Relaxed structures: TaVMoRu

In TaVMoRu, every Ru atom was replaced by Cu, Rh or Ir. Each began in the structure of TaVMoRu, and the atoms and the lattice relaxed within its symmetry.

TaVMoRu (F-43m), relaxed in PBEsol (our DFT code):
{"group": "F-43m", "cell": {"a": 6.176}, "sites": [["Mo", "4c", 0.25, 0.25, 0.25], ["Ru", "4d", 0.25, 0.25, 0.75], ["Ta", "4a", 0, 0, 0], ["V", "4b", 0, 0, 0.5]]}

TaVMoRu (F-43m), relaxed in vdW-DF2 (VASP):
{"group": "F-43m", "cell": {"a": 6.372}, "sites": [["Mo", "4c", 0.25, 0.25, 0.25], ["Ru", "4d", 0.25, 0.25, 0.75], ["Ta", "4a", 0, 0, 0], ["V", "4b", 0, 0, 0.5]]}

TaVMoRu (F-43m), relaxed in LDA (Quantum ESPRESSO):
{"group": "F-43m", "cell": {"a": 6.13}, "sites": [["Mo", "4c", 0.25, 0.25, 0.25], ["Ru", "4d", 0.25, 0.25, 0.75], ["Ta", "4a", 0, 0, 0], ["V", "4b", 0, 0, 0.5]]}

TaVMoRu (F-43m), relaxed in SCAN (GPAW):
{"group": "F-43m", "cell": {"a": 6.196}, "sites": [["Mo", "4c", 0.25, 0.25, 0.25], ["Ru", "4d", 0.25, 0.25, 0.75], ["Ta", "4a", 0, 0, 0], ["V", "4b", 0, 0, 0.5]]}

TaVMoRu (F-43m), relaxed in HSE06 (our DFT code):
{"group": "F-43m", "cell": {"a": 6.19}, "sites": [["Mo", "4c", 0.25, 0.25, 0.25], ["Ru", "4d", 0.25, 0.25, 0.75], ["Ta", "4a", 0, 0, 0], ["V", "4b", 0, 0, 0.5]]}

TaVMoCu (F-43m), spin-polarized, relaxed in PBEsol (our DFT code):
{"group": "F-43m", "cell": {"a": 6.148}, "sites": [["Cu", "4d", 0.25, 0.25, 0.75], ["Mo", "4c", 0.25, 0.25, 0.25], ["Ta", "4a", 0, 0, 0], ["V", "4b", 0, 0, 0.5]]}

TaVMoCu (F-43m), spin-polarized, relaxed in vdW-DF2 (VASP):
{"group": "F-43m", "cell": {"a": 6.355}, "sites": [["Cu", "4d", 0.25, 0.25, 0.75], ["Mo", "4c", 0.25, 0.25, 0.25], ["Ta", "4a", 0, 0, 0], ["V", "4b", 0, 0, 0.5]]}

TaVMoCu (F-43m), spin-polarized, relaxed in LDA (Quantum ESPRESSO):
{"group": "F-43m", "cell": {"a": 6.092}, "sites": [["Cu", "4d", 0.25, 0.25, 0.75], ["Mo", "4c", 0.25, 0.25, 0.25], ["Ta", "4a", 0, 0, 0], ["V", "4b", 0, 0, 0.5]]}

TaVMoCu (F-43m), spin-polarized, relaxed in SCAN (GPAW):
{"group": "F-43m", "cell": {"a": 6.177}, "sites": [["Cu", "4d", 0.25, 0.25, 0.75], ["Mo", "4c", 0.25, 0.25, 0.25], ["Ta", "4a", 0, 0, 0], ["V", "4b", 0, 0, 0.5]]}

TaVMoRh (F-43m), relaxed in PBEsol (our DFT code):
{"group": "F-43m", "cell": {"a": 6.189}, "sites": [["Mo", "4c", 0.25, 0.25, 0.25], ["Rh", "4d", 0.25, 0.25, 0.75], ["Ta", "4a", 0, 0, 0], ["V", "4b", 0, 0, 0.5]]}

TaVMoRh (F-43m), relaxed in vdW-DF2 (VASP):
{"group": "F-43m", "cell": {"a": 6.393}, "sites": [["Mo", "4c", 0.25, 0.25, 0.25], ["Rh", "4d", 0.25, 0.25, 0.75], ["Ta", "4a", 0, 0, 0], ["V", "4b", 0, 0, 0.5]]}

TaVMoRh (F-43m), relaxed in LDA (Quantum ESPRESSO):
{"group": "F-43m", "cell": {"a": 6.142}, "sites": [["Mo", "4c", 0.25, 0.25, 0.25], ["Rh", "4d", 0.25, 0.25, 0.75], ["Ta", "4a", 0, 0, 0], ["V", "4b", 0, 0, 0.5]]}

TaVMoRh (F-43m), relaxed in SCAN (GPAW):
{"group": "F-43m", "cell": {"a": 6.21}, "sites": [["Mo", "4c", 0.25, 0.25, 0.25], ["Rh", "4d", 0.25, 0.25, 0.75], ["Ta", "4a", 0, 0, 0], ["V", "4b", 0, 0, 0.5]]}

TaVMoRh (F-43m), relaxed in HSE06 (our DFT code):
{"group": "F-43m", "cell": {"a": 6.201}, "sites": [["Mo", "4c", 0.25, 0.25, 0.25], ["Rh", "4d", 0.25, 0.25, 0.75], ["Ta", "4a", 0, 0, 0], ["V", "4b", 0, 0, 0.5]]}

TaVMoIr (F-43m), relaxed in vdW-DF2 (VASP):
{"group": "F-43m", "cell": {"a": 6.401}, "sites": [["Ir", "4d", 0.25, 0.25, 0.75], ["Mo", "4c", 0.25, 0.25, 0.25], ["Ta", "4a", 0, 0, 0], ["V", "4b", 0, 0, 0.5]]}

TaVMoIr (F-43m), relaxed in LDA (Quantum ESPRESSO):
{"group": "F-43m", "cell": {"a": 6.156}, "sites": [["Ir", "4d", 0.25, 0.25, 0.75], ["Mo", "4c", 0.25, 0.25, 0.25], ["Ta", "4a", 0, 0, 0], ["V", "4b", 0, 0, 0.5]]}

TaVMoIr (F-43m), relaxed in SCAN (GPAW):
{"group": "F-43m", "cell": {"a": 6.203}, "sites": [["Ir", "4d", 0.25, 0.25, 0.75], ["Mo", "4c", 0.25, 0.25, 0.25], ["Ta", "4a", 0, 0, 0], ["V", "4b", 0, 0, 0.5]]}
